Relaxed structures: ZrPtSi

The amount of Ti in ZrPtSi was varied, by putting it in place of one Zr atom in cells of 24 and 12 atoms. In each cell the atoms and the lattice relaxed.

Ti substituting for Zr in ZrPtSi (Pnma), 12.5% Ti, relaxed in PBE (VASP):
24
Lattice="-6.6221 -3.9134 -0.0061 6.6221 -3.9134 0.0061 0.007 -3.9134 7.5794" pbc="T T T"
Pt -2.342 -4.891 0.483
Pt 4.28 -4.892 0.489
Si -4.91 -4.922 0.93
Si 1.712 -4.861 0.936
Zr -0.169 -6.848 1.35
Ti -0.163 -2.935 1.343
Zr -3.471 -6.848 2.441
Zr 3.158 -6.848 2.426
Si -1.54 -4.872 2.84
Si 5.082 -4.911 2.846
Pt 0.967 -8.82 3.293
Pt 0.967 -4.876 3.293
Pt -0.972 -6.848 4.285
Pt -0.956 -2.935 4.266
Si -5.054 -6.848 4.726
Si 1.566 -6.848 4.697
Zr -3.137 -4.897 5.131
Zr 3.485 -4.886 5.137
Zr 0.171 -8.794 6.241
Zr 0.171 -4.903 6.241
Si -1.72 -6.848 6.706
Si 4.888 -6.848 6.652
Pt -4.273 -6.848 7.105
Pt 2.346 -6.848 7.096

Ti substituting for Zr in ZrPtSi (Pnma), 25% Ti, relaxed in PBE (VASP):
12
Lattice="0 -3.8966 0 -6.5924 0 -0.0092 -0.0106 0 -7.5573" pbc="T T T"
Pt -2.339 -0.974 -7.074
Si -4.933 -0.974 -6.621
Ti -0.177 -2.922 -6.223
Zr -3.459 -2.922 -5.141
Si -1.518 -0.974 -4.752
Pt -5.642 -0.974 -4.285
Pt -0.967 -2.922 -3.299
Si -5.041 -2.922 -2.867
Zr -3.12 -0.974 -2.45
Zr -6.433 -0.974 -1.328
Si -1.719 -2.922 -0.881
Pt -4.27 -2.922 -0.478

Ti substituting for Zr in ZrPtSi (Pnma), 25% Ti, relaxed in r2SCAN (VASP):
12
Lattice="0 -3.8839 0 -6.5743 0 -0.0096 -0.0111 0 -7.5109" pbc="T T T"
Pt -2.336 -0.971 -7.029
Si -4.915 -0.971 -6.583
Ti -0.171 -2.913 -6.182
Zr -3.443 -2.913 -5.111
Si -1.511 -0.971 -4.721
Pt -5.633 -0.971 -4.266
Pt -0.961 -2.913 -3.271
Si -5.032 -2.913 -2.854
Zr -3.118 -0.971 -2.436
Zr -6.42 -0.971 -1.321
Si -1.719 -2.913 -0.869
Pt -4.255 -2.913 -0.479
